Relaxed structures: Rh2CuSn

In Rh2CuSn, every Cu atom was replaced by V, Ni or Cd. Each began in the structure of Rh2CuSn, and the atoms and the lattice relaxed within its symmetry.

Rh2CuSn (Fm-3m), relaxed in PBEsol (GPAW):
{"group": "Fm-3m", "cell": {"a": 6.143}, "sites": [["Cu", "4a", 0, 0, 0], ["Rh", "8c", 0.25, 0.25, 0.25], ["Sn", "4b", 0, 0, 0.5]]}

Rh2VSn (Fm-3m), spin-polarized, unstable to distortion according to a learned potential, relaxed in PBEsol (GPAW):
{"group": "Fm-3m", "cell": {"a": 6.239}, "sites": [["Rh", "8c", 0.25, 0.25, 0.25], ["Sn", "4b", 0, 0, 0.5], ["V", "4a", 0, 0, 0]]}

Rh2CdSn (Fm-3m), held on the lattice of Rh2CuSn, relaxed in PBEsol (GPAW):
{"group": "Fm-3m", "cell": {"a": 6.143}, "sites": [["Cd", "4a", 0, 0, 0], ["Rh", "8c", 0.25, 0.25, 0.25], ["Sn", "4b", 0, 0, 0.5]]}
